Relaxed structures: RhSi3As2

In RhSi3As2, one Rh atom in 6 (site 2 of 2) was replaced by Fe, Pd or Pt. All runs used one cell of 36 atoms, in which the atoms and the lattice relaxed.

RhSi3As2 (P1), relaxed in HSE06:
36
Lattice="7.1387 -5.3368 0.002 -4.8298 0.9361 -7.6135 8.5778 5.3334 -0.0068" pbc="T T T"
Si -0.387 -1.19 -7.039
Si 4.851 -1.191 -7.041
Si 2.952 4.145 -7.044
Si -1.28 2.123 -6.394
Si 3.959 2.122 -6.396
Si 9.197 2.121 -6.398
Si -3.17 0.813 -5.988
Si 2.069 0.812 -5.99
Si 7.308 0.811 -5.991
As 6.516 4.163 -5.351
As 3.177 -1.171 -5.346
As 8.416 -1.172 -5.347
Rh 0.42 1.884 -4.717
Rh 5.659 1.883 -4.718
Rh 10.898 1.882 -4.72
Si -0.506 -0.12 -3.939
Si 4.733 -0.121 -3.941
Si 9.972 -0.122 -3.942
As 5.874 -2.11 -3.36
As 3.974 3.225 -3.364
As 9.213 3.224 -3.365
Si 3.952 -3.484 -2.907
Si 2.052 1.851 -2.911
Si 7.291 1.85 -2.912
As 3.434 0.111 -1.935
As 8.672 0.11 -1.937
As 13.911 0.109 -1.938
Si 1.54 -1.254 -1.324
Si 6.778 -1.255 -1.325
Si 12.017 -1.257 -1.327
As 8.091 -3.149 -0.841
As 6.191 2.187 -0.845
As 11.43 2.186 -0.846
Rh 7.136 -5.331 -0.003
Rh 5.237 0.005 -0.006
Rh 10.475 0.004 -0.008

Fe substituting for Rh (site 2 of 2) in RhSi3As2 (P1), 1 in 6, spin-polarized, relaxed in r2SCAN:
36
Lattice="7.1554 -5.3607 0.0124 -4.8438 0.9515 -7.6525 8.5772 5.3296 -0.0018" pbc="T T T"
Rh 2.327 -4.409 -7.618
Rh 0.404 0.937 -7.645
Rh 5.651 0.917 -7.631
Si -0.397 -1.203 -7.093
Si 2.948 4.146 -7.066
Si 4.846 -1.21 -7.045
Si -1.291 2.126 -6.408
Si 3.953 2.113 -6.415
Si 9.217 2.135 -6.368
Si -3.193 0.834 -5.97
Si 2.06 0.802 -6.004
Si 7.322 0.811 -6.006
As 6.511 4.168 -5.383
As 3.15 -1.194 -5.335
As 8.442 -1.168 -5.344
Fe 10.895 1.905 -4.784
Rh 0.422 1.882 -4.729
Rh 5.657 1.87 -4.73
Si -0.5 -0.135 -3.966
Si 4.735 -0.133 -3.947
Si 9.996 -0.093 -3.93
As 5.864 -2.13 -3.366
As 9.241 3.195 -3.417
As 3.969 3.251 -3.369
Si 3.919 -3.518 -2.993
Si 7.294 1.846 -2.921
Si 2.049 1.866 -2.914
As 13.91 0.099 -1.966
As 3.426 0.118 -1.948
As 8.667 0.103 -1.938
Si 1.535 -1.266 -1.347
Si 6.772 -1.279 -1.328
Si 12.036 -1.277 -1.323
As 11.437 2.166 -0.88
As 8.101 -3.162 -0.832
As 6.199 2.197 -0.846

Fe substituting for Rh (site 2 of 2) in RhSi3As2 (P1), 1 in 6, spin-polarized, relaxed in PBEsol (doubtful):
36
Lattice="7.0969 -5.3315 0.0077 -4.7975 0.9486 -7.5897 8.5012 5.2928 -0.0082" pbc="T T T"
Rh 2.29 -4.357 -7.569
Si -0.379 -1.184 -7.012
Si 4.827 -1.186 -7
Si 2.925 4.14 -7.018
Si -1.279 2.12 -6.371
Si 3.918 2.111 -6.382
Si 9.168 2.131 -6.268
Si 2.05 0.758 -5.962
Si 7.259 0.794 -5.971
Si -3.203 0.861 -5.87
As 3.113 -1.257 -5.307
As 8.351 -1.192 -5.304
As 6.429 4.138 -5.332
Rh 0.424 1.863 -4.702
Rh 5.605 1.866 -4.709
Fe 10.8 1.899 -4.719
Si 9.951 -0.038 -3.976
Si -0.475 -0.146 -3.92
Si 4.702 -0.14 -3.944
As 5.828 -2.143 -3.355
As 9.216 3.147 -3.393
As 3.945 3.243 -3.377
Si 3.838 -3.487 -2.992
Si 2.038 1.848 -2.908
Si 7.241 1.826 -2.922
As 3.42 0.094 -1.924
As 8.629 0.075 -1.942
As 13.812 0.098 -1.933
Si 1.504 -1.25 -1.301
Si 6.713 -1.264 -1.321
Si 11.925 -1.267 -1.319
As 11.337 2.141 -0.854
As 8.03 -3.16 -0.826
As 6.137 2.16 -0.846
Rh 5.187 -0.003 -0.005
Rh 10.391 -0.014 -0.005

Fe substituting for Rh (site 2 of 2) in RhSi3As2 (P1), 1 in 6, spin-polarized, relaxed in HSE06:
36
Lattice="7.1468 -5.3332 0.0115 -4.8332 0.9518 -7.5892 8.5712 5.3081 -0.0128" pbc="T T T"
Rh 2.318 -4.365 -7.564
Rh 5.644 0.937 -7.585
Si -0.399 -1.179 -7.034
Si 4.849 -1.185 -6.991
Si 2.952 4.146 -7.013
Si -1.284 2.127 -6.363
Si 3.955 2.12 -6.372
Si 9.198 2.132 -6.349
Si 2.065 0.811 -5.962
Si 7.314 0.811 -5.963
Si -3.182 0.84 -5.926
As 3.155 -1.178 -5.299
As 8.43 -1.165 -5.307
As 6.502 4.152 -5.348
Fe 10.877 1.904 -4.762
Rh 0.424 1.886 -4.698
Rh 5.654 1.878 -4.702
Si -0.497 -0.129 -3.935
Si 4.735 -0.122 -3.917
Si 9.98 -0.104 -3.894
As 5.868 -2.12 -3.352
As 3.974 3.225 -3.353
As 9.237 3.185 -3.409
Si 3.937 -3.507 -2.963
Si 2.055 1.85 -2.901
Si 7.297 1.842 -2.911
As 3.434 0.111 -1.919
As 8.664 0.1 -1.909
As 13.913 0.093 -1.941
Si 1.533 -1.257 -1.331
Si 6.769 -1.273 -1.311
Si 12.027 -1.267 -1.311
As 11.425 2.154 -0.882
As 8.099 -3.152 -0.825
As 6.198 2.18 -0.843
Rh 5.237 0 -0.005

Pd substituting for Rh (site 2 of 2) in RhSi3As2 (P1), 1 in 6, relaxed in r2SCAN:
36
Lattice="7.1175 -5.3841 -0.0154 -4.8181 0.9161 -7.7589 8.5471 5.3735 0.0184" pbc="T T T"
Rh 0.401 0.898 -7.749
Rh 5.641 0.898 -7.745
Si -0.368 -1.251 -7.164
Si 4.835 -1.245 -7.179
Si 2.94 4.147 -7.182
Si 9.208 2.066 -6.565
Si -1.297 2.101 -6.493
Si 3.955 2.12 -6.507
Si -3.221 0.781 -6.157
Si 2.052 0.814 -6.103
Si 7.295 0.81 -6.081
As 3.174 -1.175 -5.457
As 8.398 -1.198 -5.463
As 6.475 4.183 -5.458
Rh 0.409 1.877 -4.799
Rh 5.641 1.875 -4.789
Pd 10.881 1.878 -4.705
Si 9.91 -0.186 -3.982
Si -0.533 -0.127 -4.041
Si 4.717 -0.133 -4.015
As 5.873 -2.114 -3.414
As 3.958 3.231 -3.385
As 9.141 3.274 -3.384
Si 3.997 -3.517 -2.903
Si 2.028 1.853 -2.946
Si 7.244 1.867 -2.934
As 3.421 0.104 -2.002
As 8.632 0.12 -1.976
As 13.856 0.091 -2.016
Si 1.543 -1.278 -1.386
Si 6.749 -1.268 -1.355
Si 11.965 -1.279 -1.361
As 8.063 -3.17 -0.873
As 6.157 2.206 -0.844
As 11.4 2.2 -0.839
Rh 0.017 -0.031 -0.083

Pd substituting for Rh (site 2 of 2) in RhSi3As2 (P1), 1 in 6, relaxed in PBEsol:
36
Lattice="7.1213 -5.3522 -0.0062 -4.815 0.931 -7.6545 8.554 5.3448 -0.0032" pbc="T T T"
Rh 0.393 0.939 -7.652
Rh 5.636 0.939 -7.652
Si -0.361 -1.201 -7.063
Si 4.848 -1.196 -7.081
Si 2.953 4.164 -7.094
Si 9.208 2.091 -6.489
Si -1.294 2.123 -6.416
Si 3.96 2.142 -6.435
Si -3.199 0.789 -6.075
Si 2.068 0.828 -6.027
Si 7.308 0.819 -6.008
As 3.161 -1.17 -5.381
As 8.391 -1.192 -5.387
As 6.466 4.155 -5.396
Rh 0.414 1.885 -4.753
Rh 5.645 1.88 -4.744
Pd 10.889 1.879 -4.679
Si -0.52 -0.109 -3.996
Si 4.731 -0.119 -3.973
Si 9.932 -0.17 -3.939
As 5.892 -2.106 -3.386
As 3.976 3.203 -3.367
As 9.161 3.249 -3.378
Si 4.001 -3.5 -2.884
Si 2.032 1.839 -2.934
Si 7.25 1.852 -2.923
As 3.444 0.098 -1.951
As 13.886 0.085 -1.972
As 8.657 0.114 -1.928
Si 1.538 -1.26 -1.348
Si 11.967 -1.258 -1.327
Si 6.748 -1.247 -1.318
As 8.064 -3.16 -0.852
As 6.157 2.186 -0.834
As 11.402 2.178 -0.837
Rh 0.005 -0.005 -0.072

Pd substituting for Rh (site 2 of 2) in RhSi3As2 (P1), 1 in 6, relaxed in HSE06:
36
Lattice="7.0996 -5.3483 -0.0175 -4.8035 0.9102 -7.7041 8.5338 5.3485 0.0116" pbc="T T T"
Rh 0.394 0.91 -7.702
Rh 5.628 0.916 -7.702
Si -0.362 -1.235 -7.105
Si 4.828 -1.225 -7.134
Si 2.938 4.141 -7.137
Si 3.947 2.119 -6.466
Si 9.203 2.062 -6.521
Si -1.303 2.086 -6.446
Si -3.232 0.778 -6.113
Si 2.051 0.81 -6.066
Si 7.288 0.815 -6.045
As 3.165 -1.175 -5.423
As 8.378 -1.191 -5.429
As 6.455 4.162 -5.426
Rh 0.408 1.875 -4.776
Rh 5.63 1.878 -4.767
Pd 10.858 1.891 -4.666
Si 9.894 -0.174 -3.964
Si -0.537 -0.123 -4.016
Si 4.712 -0.128 -3.996
As 5.873 -2.102 -3.401
As 3.962 3.21 -3.375
As 9.129 3.26 -3.37
Si 4 -3.496 -2.884
Si 2.035 1.839 -2.94
Si 7.236 1.857 -2.923
As 3.429 0.098 -1.978
As 13.837 0.091 -1.999
As 8.627 0.12 -1.949
Si 1.547 -1.27 -1.373
Si 11.942 -1.264 -1.35
Si 6.739 -1.253 -1.342
As 8.049 -3.156 -0.874
As 6.147 2.187 -0.837
As 11.388 2.185 -0.834
Rh 0.008 -0.018 -0.106

Pt substituting for Rh (site 2 of 2) in RhSi3As2 (P1), 1 in 6, relaxed in r2SCAN:
36
Lattice="7.1029 -5.3743 -0.0243 -4.8082 0.9017 -7.7811 8.5328 5.3681 0.0259" pbc="T T T"
Rh 0.403 0.882 -7.774
Rh 5.63 0.885 -7.769
Si -0.358 -1.265 -7.176
Si 4.83 -1.262 -7.213
Si 2.937 4.128 -7.206
Si 9.215 2.057 -6.557
Si -1.296 2.076 -6.517
Si 3.945 2.099 -6.523
Si -3.237 0.787 -6.169
Si 2.041 0.794 -6.119
Si 7.287 0.81 -6.11
As 3.18 -1.19 -5.475
As 8.385 -1.198 -5.491
As 6.458 4.178 -5.474
Rh 0.409 1.867 -4.812
Rh 5.63 1.869 -4.805
Pt 10.864 1.874 -4.686
Si -0.536 -0.134 -4.062
Si 9.886 -0.178 -4
Si 4.714 -0.137 -4.026
As 5.863 -2.117 -3.425
As 3.956 3.233 -3.395
As 9.127 3.268 -3.367
Si 2.026 1.853 -2.956
Si 3.975 -3.5 -2.904
Si 7.226 1.859 -2.941
As 3.417 0.103 -2.015
As 8.615 0.119 -1.986
As 13.826 0.09 -2.037
Si 1.546 -1.278 -1.383
Si 6.736 -1.269 -1.367
Si 11.942 -1.275 -1.374
As 8.046 -3.169 -0.886
As 6.145 2.2 -0.846
As 11.389 2.2 -0.822
Rh 0.016 -0.039 -0.112

Pt substituting for Rh (site 2 of 2) in RhSi3As2 (P1), 1 in 6, relaxed in PBEsol:
36
Lattice="7.0983 -5.3444 -0.0193 -4.7997 0.9107 -7.6925 8.5289 5.3404 0.0093" pbc="T T T"
Rh 5.621 0.916 -7.692
Si -0.346 -1.223 -7.086
Si 4.838 -1.223 -7.132
Si 2.948 4.138 -7.133
Si -1.294 2.086 -6.453
Si 3.946 2.114 -6.463
Si 9.211 2.074 -6.498
Si -3.222 0.79 -6.103
Si 2.05 0.805 -6.057
Si 7.292 0.82 -6.048
As 3.164 -1.186 -5.413
As 8.368 -1.197 -5.432
As 6.438 4.149 -5.424
Rh 0.412 1.873 -4.772
Rh 5.629 1.872 -4.766
Pt 10.86 1.873 -4.655
Si 9.894 -0.174 -3.964
Si -0.526 -0.12 -4.03
Si 4.724 -0.127 -3.992
As 5.878 -2.112 -3.403
As 3.97 3.2 -3.377
As 9.131 3.244 -3.36
Si 3.978 -3.482 -2.877
Si 2.023 1.838 -2.946
Si 7.221 1.844 -2.932
As 3.436 0.094 -1.971
As 13.839 0.079 -2.003
As 8.633 0.112 -1.943
Si 1.54 -1.263 -1.353
Si 11.928 -1.258 -1.346
Si 6.726 -1.248 -1.336
As 8.035 -3.159 -0.869
As 6.138 2.179 -0.836
As 11.378 2.178 -0.811
Rh 0.001 -0.014 -0.115
Rh 5.194 0.004 -0.003

Pt substituting for Rh (site 2 of 2) in RhSi3As2 (P1), 1 in 6, relaxed in HSE06:
36
Lattice="7.0782 -5.3378 -0.0275 -4.7911 0.8913 -7.7322 8.514 5.346 0.0233" pbc="T T T"
Rh 5.612 0.899 -7.731
Si 4.816 -1.245 -7.173
Si 2.934 4.12 -7.168
Si -0.353 -1.254 -7.122
Si -1.301 2.057 -6.476
Si 3.933 2.096 -6.484
Si 9.207 2.051 -6.509
Si -3.248 0.782 -6.141
Si 2.036 0.79 -6.086
Si 7.273 0.815 -6.078
As 8.359 -1.192 -5.46
As 3.168 -1.188 -5.44
As 6.432 4.159 -5.445
Rh 0.405 1.865 -4.789
Rh 5.616 1.872 -4.783
Pt 10.835 1.887 -4.646
Si 9.864 -0.168 -3.98
Si -0.543 -0.13 -4.04
Si 4.707 -0.133 -4.007
As 5.859 -2.105 -3.412
As 3.956 3.207 -3.383
As 9.11 3.254 -3.351
Si 3.972 -3.474 -2.881
Si 2.027 1.838 -2.948
Si 7.213 1.851 -2.93
As 3.422 0.095 -1.99
As 8.606 0.118 -1.96
As 13.792 0.09 -2.022
Si 1.549 -1.273 -1.374
Si 6.72 -1.252 -1.354
Si 11.907 -1.26 -1.364
As 8.023 -3.153 -0.886
As 6.132 2.182 -0.838
As 11.369 2.186 -0.81
Rh 0 -0.025 -0.148
Rh 5.187 -0.002 -0.002
